Relaxed structures: Au4Cu

Films of Au4Cu with (101) faces were cut to different thicknesses. Each has the bulk's composition, and bare surfaces. Indices refer to the conventional cell of the ordered crystal (I4/mmm). On the cubic axes of the simpler crystal in which Cu and Au aren't told apart, (101) is of the type {551}. The in-plane lattice was held at the bulk's, and all atoms relaxed.

Au4Cu (I4/mmm), relaxed in r2SCAN:
{"group": "I4/mmm", "cell": {"a": 2.881, "c": 19.681}, "sites": [["Au", "4e", 0, 0, 0.1965], ["Au", "4e", 0, 0, 0.4117], ["Cu", "2a", 0, 0, 0]]}

Au4Cu (I4/mmm), relaxed in PBEsol:
{"group": "I4/mmm", "cell": {"a": 2.858, "c": 19.456}, "sites": [["Au", "4e", 0, 0, 0.1966], ["Au", "4e", 0, 0, 0.4111], ["Cu", "2a", 0, 0, 0]]}

The (101) surface of Au4Cu (I4/mmm), 5.7 Å film, relaxed in r2SCAN:
10
Lattice="2.8815 0 0 -1.4407 9.9442 0 0 0 18.1515" pbc="T T F"
Au 1.441 1.921 7.175
Au 1.441 6.531 7.262
Au 0 8.974 7.26
Au 0 4.226 7.728
Cu 0 0.603 8.838
Cu 1.441 8.081 9.314
Au 1.441 4.458 10.424
Au 0 2.153 10.89
Au 0 9.655 10.892
Au 0 6.763 10.976

The (101) surface of Au4Cu (I4/mmm), 5.7 Å film, relaxed in PBEsol:
10
Lattice="2.8575 0 0 -1.4288 9.8324 0 0 0 18.1515" pbc="T T F"
Au 1.429 1.67 6.893
Au 0 8.637 7.329
Au 1.429 6.208 7.587
Au 0 3.834 7.884
Cu 0 0.581 8.706
Cu 1.429 8.006 9.446
Au 1.429 4.753 10.267
Au 0 2.379 10.565
Au 0 9.782 10.822
Au 0 6.917 11.258

The (101) surface of Au4Cu (I4/mmm), 8.5 Å film, relaxed in r2SCAN:
15
Lattice="2.8815 0 0 -1.4407 9.9442 0 0 0 20.9787" pbc="T T F"
Au 1.441 1.507 6.601
Au 1.441 5.77 7.152
Cu 1.441 9.638 7.792
Au 0 3.487 8.023
Au 0 7.675 8.654
Au 1.441 1.193 9.467
Au 1.441 5.222 9.928
Cu 1.441 9.104 10.489
Au 0 3.043 11.05
Au 0 7.072 11.512
Au 1.441 0.589 12.325
Au 1.441 4.778 12.956
Cu 1.441 8.571 13.187
Au 0 2.495 13.827
Au 0 6.758 14.378

The (101) surface of Au4Cu (I4/mmm), 8.5 Å film, relaxed in PBEsol:
15
Lattice="2.8575 0 0 -1.4288 9.8324 0 0 0 20.9787" pbc="T T F"
Au 1.429 1.473 6.631
Au 1.429 5.669 7.173
Cu 1.429 9.483 7.809
Au 0 3.418 8.073
Au 0 7.535 8.701
Au 1.429 1.179 9.449
Au 1.429 5.167 9.932
Cu 1.429 9.002 10.489
Au 0 3.004 11.047
Au 0 6.993 11.529
Au 1.429 0.636 12.277
Au 1.429 4.753 12.905
Cu 1.429 8.521 13.17
Au 0 2.503 13.806
Au 0 6.699 14.348

The (101) surface of Au4Cu (I4/mmm), 11.3 Å film, relaxed in r2SCAN:
20
Lattice="2.8815 0 0 -1.4407 9.9442 0 0 0 23.8059" pbc="T T F"
Au 1.441 1.513 6.561
Au 1.441 5.736 7.154
Cu 1.441 9.616 7.715
Au 0 3.488 8.05
Au 0 7.665 8.636
Au 1.441 1.217 9.387
Au 1.441 5.336 9.965
Cu 1.441 9.13 10.379
Au 0 3.038 11.023
Au 0 7.26 11.615
Au 1.441 0.585 12.191
Au 1.441 4.806 12.783
Cu 1.441 8.659 13.427
Au 0 2.508 13.841
Au 0 6.628 14.419
Au 1.441 0.18 15.17
Au 1.441 4.357 15.756
Cu 1.441 8.172 16.091
Au 0 2.109 16.652
Au 0 6.331 17.245

The (101) surface of Au4Cu (I4/mmm), 11.3 Å film, relaxed in PBEsol:
20
Lattice="2.8575 0 0 -1.4288 9.8324 0 0 0 23.8059" pbc="T T F"
Au 1.429 1.498 6.614
Au 1.429 5.665 7.179
Cu 1.429 9.475 7.748
Au 0 3.438 8.098
Au 0 7.542 8.699
Au 1.429 1.19 9.399
Au 1.429 5.249 9.962
Cu 1.429 9.018 10.42
Au 0 2.991 11.037
Au 0 7.136 11.62
Au 1.429 0.62 12.186
Au 1.429 4.765 12.769
Cu 1.429 8.57 13.386
Au 0 2.507 13.844
Au 0 6.566 14.407
Au 1.429 0.214 15.107
Au 1.429 4.318 15.708
Cu 1.429 8.113 16.058
Au 0 2.092 16.627
Au 0 6.259 17.192
